Relaxed structures: RuPt4Pd3

Films of RuPt4Pd3 with (100) faces were cut to different thicknesses. Each has the bulk's composition, and bare surfaces. Indices refer to the conventional cell of the ordered crystal (I4/mmm). On the tetragonal axes of the simpler crystal in which Ru and Pd aren't told apart, (100) is of the type {110}. The in-plane lattice was held at the bulk's, and all atoms relaxed.

The (100) surface of RuPt4Pd3 (I4/mmm), 3.9 Å film, relaxed in r2SCAN:
16
Lattice="3.8854 0 0 0 15.7741 0 0 0 14.9327" pbc="T T F"
Pd 1.943 0 6.076
Pt 0 2.07 6.399
Pt 0 13.704 6.399
Pd 1.943 4.008 6.469
Pd 1.943 11.766 6.469
Pt 0 6.107 6.773
Pt 0 9.667 6.773
Ru 1.943 7.887 7.001
Ru 0 0 7.931
Pt 1.943 1.78 8.16
Pt 1.943 13.995 8.16
Pd 0 3.879 8.464
Pt 1.943 5.817 8.534
Pt 1.943 9.957 8.534
Pd 0 11.895 8.464
Pd 0 7.887 8.856

The (100) surface of RuPt4Pd3 (I4/mmm), 3.9 Å film, relaxed in PBEsol:
16
Lattice="3.8644 0 0 0 15.6382 0 0 0 14.9327" pbc="T T F"
Pd 1.932 0 6.129
Pt 0 2.049 6.393
Pt 0 13.59 6.393
Pd 1.932 3.989 6.487
Pd 1.932 11.649 6.487
Pt 0 6.027 6.776
Pt 0 9.611 6.776
Ru 1.932 7.819 6.979
Ru 0 0 7.954
Pt 1.932 1.792 8.157
Pt 1.932 13.846 8.157
Pd 0 3.83 8.446
Pd 0 11.808 8.446
Pt 1.932 5.771 8.54
Pt 1.932 9.868 8.54
Pd 0 7.819 8.804

The (100) surface of RuPt4Pd3 (I4/mmm), 5.8 Å film, relaxed in r2SCAN:
24
Lattice="3.8854 0 0 0 15.7741 0 0 0 16.8649" pbc="T T F"
Pd 1.943 3.99 6.432
Pd 1.943 11.784 6.432
Pd 1.943 0 6.482
Pt 0 6.018 6.537
Pt 0 9.756 6.537
Pt 0 1.94 6.62
Ru 1.943 7.887 6.586
Pt 0 13.834 6.62
Ru 0 0 8.432
Pt 1.943 1.978 8.432
Pd 0 3.983 8.432
Pt 1.943 5.94 8.432
Pd 0 7.887 8.432
Pt 1.943 9.834 8.432
Pd 0 11.791 8.432
Pt 1.943 13.796 8.432
Pt 0 1.94 10.244
Pt 0 13.834 10.244
Pt 0 6.018 10.328
Ru 1.943 7.887 10.278
Pt 0 9.756 10.328
Pd 1.943 0 10.383
Pd 1.943 3.99 10.432
Pd 1.943 11.784 10.432

The (100) surface of RuPt4Pd3 (I4/mmm), 5.8 Å film, relaxed in PBEsol:
24
Lattice="3.8644 0 0 0 15.6382 0 0 0 16.8649" pbc="T T F"
Pd 1.932 0 6.505
Pd 1.932 3.949 6.46
Pt 0 5.957 6.548
Pt 0 9.681 6.548
Pd 1.932 11.689 6.46
Pt 0 1.93 6.624
Ru 1.932 7.819 6.596
Pt 0 13.709 6.624
Ru 0 0 8.432
Pt 1.932 1.961 8.432
Pd 0 3.944 8.432
Pt 1.932 5.883 8.432
Pd 0 7.819 8.432
Pt 1.932 9.755 8.432
Pd 0 11.694 8.432
Pt 1.932 13.677 8.432
Pt 0 1.93 10.241
Pt 0 13.709 10.241
Pt 0 5.957 10.317
Ru 1.932 7.819 10.269
Pt 0 9.681 10.317
Pd 1.932 0 10.36
Pd 1.932 3.949 10.405
Pd 1.932 11.689 10.405

The (100) surface of RuPt4Pd3 (I4/mmm), 7.7 Å film, relaxed in r2SCAN:
32
Lattice="3.8854 0 0 0 15.7741 0 0 0 18.797" pbc="T T F"
Pd 1.943 0 6.365
Pd 1.943 4.028 6.44
Pd 1.943 11.746 6.44
Pt 0 1.965 6.542
Pt 0 13.809 6.542
Pt 0 6.049 6.597
Pt 0 9.725 6.597
Ru 1.943 7.887 6.685
Ru 0 0 8.306
Pt 1.943 1.949 8.37
Pd 0 3.964 8.402
Pd 0 11.81 8.402
Pt 1.943 13.825 8.37
Pt 1.943 5.949 8.515
Pt 1.943 9.825 8.515
Pd 0 7.887 8.558
Pd 1.943 0 10.239
Pt 0 1.938 10.282
Pt 0 13.836 10.282
Pd 1.943 3.923 10.395
Pt 0 5.938 10.427
Pt 0 9.836 10.427
Pd 1.943 11.851 10.395
Ru 1.943 7.887 10.491
Ru 0 0 12.112
Pt 1.943 1.838 12.2
Pt 1.943 13.936 12.2
Pt 1.943 5.922 12.255
Pt 1.943 9.852 12.255
Pd 0 3.859 12.358
Pd 0 7.887 12.432
Pd 0 11.915 12.358

The (100) surface of RuPt4Pd3 (I4/mmm), 7.7 Å film, relaxed in PBEsol:
32
Lattice="3.8644 0 0 0 15.6382 0 0 0 18.797" pbc="T T F"
Pd 1.932 0 6.421
Pd 1.932 3.984 6.476
Pd 1.932 11.654 6.476
Pt 0 1.959 6.557
Pt 0 5.985 6.601
Pt 0 9.653 6.601
Pt 0 13.68 6.557
Ru 1.932 7.819 6.682
Ru 0 0 8.326
Pt 1.932 1.935 8.382
Pd 0 3.932 8.413
Pd 0 11.706 8.413
Pt 1.932 13.703 8.382
Pt 1.932 5.896 8.508
Pd 0 7.819 8.543
Pt 1.932 9.742 8.508
Pd 1.932 0 10.254
Pt 0 1.923 10.289
Pt 0 13.715 10.289
Pd 1.932 3.887 10.384
Pt 0 5.884 10.415
Pt 0 9.754 10.415
Pd 1.932 11.751 10.384
Ru 1.932 7.819 10.471
Ru 0 0 12.115
Pt 1.932 1.834 12.197
Pt 1.932 5.861 12.24
Pt 1.932 9.778 12.24
Pt 1.932 13.804 12.197
Pd 0 3.835 12.322
Pd 0 11.803 12.322
Pd 0 7.819 12.376

The (100) surface of RuPt4Pd3 (I4/mmm), 9.7 Å film, relaxed in r2SCAN:
40
Lattice="3.8854 0 0 0 15.7741 0 0 0 20.7292" pbc="T T F"
Pd 1.943 0 6.438
Pd 1.943 3.981 6.436
Pd 1.943 11.793 6.436
Pt 0 6.034 6.511
Pt 0 9.74 6.511
Pt 0 1.925 6.592
Ru 1.943 7.887 6.607
Pt 0 13.85 6.592
Ru 0 0 8.405
Pt 1.943 1.943 8.439
Pd 0 3.957 8.385
Pt 1.943 5.947 8.436
Pt 1.943 9.827 8.436
Pd 0 11.817 8.385
Pt 1.943 13.831 8.439
Pd 0 7.887 8.456
Pd 1.943 0 10.365
Pt 0 1.921 10.365
Pd 1.943 3.951 10.365
Pt 0 5.953 10.365
Ru 1.943 7.887 10.365
Pt 0 9.821 10.365
Pd 1.943 11.823 10.365
Pt 0 13.853 10.365
Ru 0 0 12.324
Pt 1.943 1.943 12.29
Pd 0 3.957 12.344
Pt 1.943 5.947 12.293
Pd 0 7.887 12.273
Pt 1.943 9.827 12.293
Pd 0 11.817 12.344
Pt 1.943 13.831 12.29
Pt 0 1.925 14.137
Ru 1.943 7.887 14.122
Pt 0 13.85 14.137
Pt 0 6.034 14.219
Pt 0 9.74 14.219
Pd 1.943 0 14.291
Pd 1.943 3.981 14.293
Pd 1.943 11.793 14.293

The (100) surface of RuPt4Pd3 (I4/mmm), 9.7 Å film, relaxed in PBEsol:
40
Lattice="3.8644 0 0 0 15.6382 0 0 0 20.7292" pbc="T T F"
Pd 1.932 0 6.483
Pd 1.932 3.945 6.473
Pt 0 5.971 6.534
Pt 0 9.667 6.534
Pd 1.932 11.693 6.473
Pt 0 1.923 6.605
Ru 1.932 7.819 6.619
Pt 0 13.715 6.605
Ru 0 0 8.409
Pt 1.932 1.931 8.444
Pd 0 3.924 8.405
Pt 1.932 5.891 8.446
Pt 1.932 9.747 8.446
Pd 0 11.714 8.405
Pt 1.932 13.707 8.444
Pd 0 7.819 8.459
Pd 1.932 0 10.365
Pt 0 1.905 10.365
Pd 1.932 3.911 10.365
Pt 0 5.903 10.365
Ru 1.932 7.819 10.365
Pt 0 9.735 10.365
Pd 1.932 11.728 10.365
Pt 0 13.734 10.365
Ru 0 0 12.32
Pt 1.932 1.931 12.285
Pd 0 3.924 12.324
Pt 1.932 5.891 12.284
Pd 0 7.819 12.27
Pt 1.932 9.747 12.284
Pd 0 11.714 12.324
Pt 1.932 13.707 12.285
Pt 0 1.923 14.125
Ru 1.932 7.819 14.11
Pt 0 13.715 14.125
Pd 1.932 0 14.247
Pt 0 5.971 14.195
Pt 0 9.667 14.195
Pd 1.932 3.945 14.256
Pd 1.932 11.693 14.256
